Relaxed structures: BaNb7O9

In BaNb7O9, one O atom in 18 (site 1 of 4) was replaced by C, Cl or Se. All runs used one cell of 34 atoms, in which the atoms and the lattice relaxed.

BaNb7O9 (P4/mmm), relaxed in r2SCAN+rVV10:
{"group": "P4/mmm", "cell": {"a": 4.191, "c": 12.409}, "sites": [["Ba", "1a", 0, 0, 0], ["Nb", "1d", 0.5, 0.5, 0.5], ["Nb", "2h", 0.5, 0.5, 0.168], ["Nb", "4i", 0, 0.5, 0.3284], ["O", "1c", 0.5, 0.5, 0], ["O", "2e", 0, 0.5, 0.5], ["O", "2g", 0, 0, 0.3348], ["O", "4i", 0, 0.5, 0.1602]]}

C substituting for O (site 1 of 4) in BaNb7O9 (P4/mmm), 1 in 18, relaxed in r2SCAN:
{"group": "I4/mmm", "cell": {"a": 5.947, "c": 25.137}, "sites": [["Ba", "4c", 0, 0.5, 0], ["C", "2a", 0, 0, 0], ["Nb", "4e", 0, 0, 0.0794], ["Nb", "4e", 0, 0, 0.2515], ["Nb", "4e", 0, 0, 0.4156], ["Nb", "16m", 0.2449, 0.2449, 0.3349], ["O", "2b", 0, 0, 0.5], ["O", "8f", 0.25, 0.25, 0.25], ["O", "8g", 0, 0.5, 0.1669], ["O", "16m", 0.2485, 0.2485, 0.4175]]}

C substituting for O (site 1 of 4) in BaNb7O9 (P4/mmm), 1 in 18, relaxed in PBEsol:
{"group": "I4/mmm", "cell": {"a": 5.906, "c": 24.976}, "sites": [["Ba", "4c", 0, 0.5, 0], ["C", "2a", 0, 0, 0], ["Nb", "4e", 0, 0, 0.0799], ["Nb", "4e", 0, 0, 0.2509], ["Nb", "4e", 0, 0, 0.4162], ["Nb", "16m", 0.2463, 0.2463, 0.3348], ["O", "2b", 0, 0, 0.5], ["O", "8f", 0.25, 0.25, 0.25], ["O", "8g", 0, 0.5, 0.1666], ["O", "16m", 0.2484, 0.2484, 0.4177]]}

C substituting for O (site 1 of 4) in BaNb7O9 (P4/mmm), 1 in 18, relaxed in r2SCAN+rVV10:
{"group": "I4/mmm", "cell": {"a": 5.933, "c": 25.057}, "sites": [["Ba", "4c", 0, 0.5, 0], ["C", "2a", 0, 0, 0], ["Nb", "4e", 0, 0, 0.0795], ["Nb", "4e", 0, 0, 0.2514], ["Nb", "4e", 0, 0, 0.4158], ["Nb", "16m", 0.2453, 0.2453, 0.3349], ["O", "2b", 0, 0, 0.5], ["O", "8f", 0.25, 0.25, 0.25], ["O", "8g", 0, 0.5, 0.1669], ["O", "16m", 0.2484, 0.2484, 0.4178]]}

C substituting for O (site 1 of 4) in BaNb7O9 (P4/mmm), 1 in 18, relaxed in HSE06:
{"group": "I4/mmm", "cell": {"a": 5.916, "c": 25.054}, "sites": [["Ba", "4c", 0, 0.5, 0], ["C", "2a", 0, 0, 0], ["Nb", "4e", 0, 0, 0.0795], ["Nb", "4e", 0, 0, 0.2517], ["Nb", "4e", 0, 0, 0.4153], ["Nb", "16m", 0.2445, 0.2445, 0.3348], ["O", "2b", 0, 0, 0.5], ["O", "8f", 0.25, 0.25, 0.25], ["O", "8g", 0, 0.5, 0.1671], ["O", "16m", 0.2482, 0.2482, 0.4172]]}

Cl substituting for O (site 1 of 4) in BaNb7O9 (P4/mmm), 1 in 18, relaxed in r2SCAN:
{"group": "I4/mmm", "cell": {"a": 5.961, "c": 25.568}, "sites": [["Ba", "4c", 0, 0.5, 0], ["Cl", "2a", 0, 0, 0], ["Nb", "4e", 0, 0, 0.095], ["Nb", "4e", 0, 0, 0.2496], ["Nb", "4e", 0, 0, 0.4125], ["Nb", "16m", 0.2464, 0.2464, 0.3334], ["O", "2b", 0, 0, 0.5], ["O", "8f", 0.25, 0.25, 0.25], ["O", "8g", 0, 0.5, 0.1701], ["O", "16m", 0.2492, 0.2492, 0.0849]]}

Cl substituting for O (site 1 of 4) in BaNb7O9 (P4/mmm), 1 in 18, relaxed in PBEsol:
{"group": "I4/mmm", "cell": {"a": 5.919, "c": 25.38}, "sites": [["Ba", "4c", 0, 0.5, 0], ["Cl", "2a", 0, 0, 0], ["Nb", "4e", 0, 0, 0.0942], ["Nb", "4e", 0, 0, 0.2495], ["Nb", "4e", 0, 0, 0.4135], ["Nb", "16m", 0.2474, 0.2474, 0.3333], ["O", "2b", 0, 0, 0.5], ["O", "8f", 0.25, 0.25, 0.25], ["O", "8g", 0, 0.5, 0.17], ["O", "16m", 0.2493, 0.2493, 0.0844]]}

Cl substituting for O (site 1 of 4) in BaNb7O9 (P4/mmm), 1 in 18, relaxed in r2SCAN+rVV10:
{"group": "I4/mmm", "cell": {"a": 5.947, "c": 25.468}, "sites": [["Ba", "4c", 0, 0.5, 0], ["Cl", "2a", 0, 0, 0], ["Nb", "4e", 0, 0, 0.0947], ["Nb", "4e", 0, 0, 0.2496], ["Nb", "4e", 0, 0, 0.4129], ["Nb", "16m", 0.2465, 0.2465, 0.3335], ["O", "2b", 0, 0, 0.5], ["O", "8f", 0.25, 0.25, 0.25], ["O", "8g", 0, 0.5, 0.1701], ["O", "16m", 0.2492, 0.2492, 0.0844]]}

Cl substituting for O (site 1 of 4) in BaNb7O9 (P4/mmm), 1 in 18, relaxed in HSE06:
{"group": "I4/mmm", "cell": {"a": 5.931, "c": 25.51}, "sites": [["Ba", "4c", 0, 0.5, 0], ["Cl", "2a", 0, 0, 0], ["Nb", "4e", 0, 0, 0.0951], ["Nb", "4e", 0, 0, 0.2497], ["Nb", "4e", 0, 0, 0.4118], ["Nb", "16m", 0.2461, 0.2461, 0.3333], ["O", "2b", 0, 0, 0.5], ["O", "8f", 0.25, 0.25, 0.25], ["O", "8g", 0, 0.5, 0.1699], ["O", "16m", 0.2493, 0.2493, 0.0854]]}

Se substituting for O (site 1 of 4) in BaNb7O9 (P4/mmm), 1 in 18, relaxed in r2SCAN:
{"group": "I4/mmm", "cell": {"a": 5.957, "c": 26.077}, "sites": [["Ba", "4c", 0, 0.5, 0], ["Nb", "4e", 0, 0, 0.0956], ["Nb", "4e", 0, 0, 0.2498], ["Nb", "4e", 0, 0, 0.4107], ["Nb", "16m", 0.2469, 0.2469, 0.332], ["O", "2b", 0, 0, 0.5], ["O", "8f", 0.25, 0.25, 0.25], ["O", "8g", 0, 0.5, 0.1712], ["O", "16m", 0.2496, 0.2496, 0.4112], ["Se", "2a", 0, 0, 0]]}

Se substituting for O (site 1 of 4) in BaNb7O9 (P4/mmm), 1 in 18, relaxed in PBEsol:
{"group": "I4/mmm", "cell": {"a": 5.917, "c": 25.881}, "sites": [["Ba", "4c", 0, 0.5, 0], ["Nb", "4e", 0, 0, 0.0951], ["Nb", "4e", 0, 0, 0.2496], ["Nb", "4e", 0, 0, 0.4116], ["Nb", "16m", 0.2473, 0.2473, 0.332], ["O", "2b", 0, 0, 0.5], ["O", "8f", 0.25, 0.25, 0.25], ["O", "8g", 0, 0.5, 0.1711], ["O", "16m", 0.2497, 0.2497, 0.4117], ["Se", "2a", 0, 0, 0]]}

Se substituting for O (site 1 of 4) in BaNb7O9 (P4/mmm), 1 in 18, relaxed in r2SCAN+rVV10:
{"group": "I4/mmm", "cell": {"a": 5.944, "c": 25.961}, "sites": [["Ba", "4c", 0, 0.5, 0], ["Nb", "4e", 0, 0, 0.0953], ["Nb", "4e", 0, 0, 0.2497], ["Nb", "4e", 0, 0, 0.4113], ["Nb", "16m", 0.2469, 0.2469, 0.3321], ["O", "2b", 0, 0, 0.5], ["O", "8f", 0.25, 0.25, 0.25], ["O", "8g", 0, 0.5, 0.1712], ["O", "16m", 0.2497, 0.2497, 0.4117], ["Se", "2a", 0, 0, 0]]}

Se substituting for O (site 1 of 4) in BaNb7O9 (P4/mmm), 1 in 18, relaxed in HSE06:
{"group": "I4/mmm", "cell": {"a": 5.926, "c": 26.03}, "sites": [["Ba", "4c", 0, 0.5, 0], ["Nb", "4e", 0, 0, 0.0959], ["Nb", "4e", 0, 0, 0.2498], ["Nb", "4e", 0, 0, 0.4099], ["Nb", "16m", 0.2469, 0.2469, 0.3318], ["O", "2b", 0, 0, 0.5], ["O", "8f", 0.25, 0.25, 0.25], ["O", "8g", 0, 0.5, 0.1715], ["O", "16m", 0.2496, 0.2496, 0.4106], ["Se", "2a", 0, 0, 0]]}
